Relaxed structures: CrFeAs

Films of CrFeAs were cut with (001) or (100) faces. Each has the bulk's composition, and bare surfaces. Indices refer to the conventional cell of the ordered crystal (P4/nmm). The in-plane lattice was held at the bulk's, and all atoms relaxed.

CrFeAs (P4/nmm), spin-polarized, relaxed in PBEsol (GPAW) (doubtful):
{"group": "P4/nmm", "origin": 2, "cell": {"a": 3.577, "c": 5.873}, "sites": [["As", "2c", 0.25, 0.25, 0.2672], ["Cr", "2c", 0.25, 0.25, 0.6753], ["Fe", "2a", 0.25, 0.75, 0]]}

The (001) surface of CrFeAs (P4/nmm), 11.7 Å film, spin-polarized, relaxed in PBEsol (GPAW) (doubtful):
12
Lattice="3.5759 0 0 0 3.5759 0 0 0 22.6538" pbc="T T F"
As 1.788 0 6.687
Cr 0 1.788 6.667
Fe 0 0 8.372
Fe 1.788 1.788 8.372
As 0 1.788 9.953
Cr 1.788 0 10.295
Cr 0 1.788 12.359
As 1.788 0 12.701
Fe 0 0 14.282
Fe 1.788 1.788 14.282
Cr 1.788 0 15.987
As 0 1.788 15.967
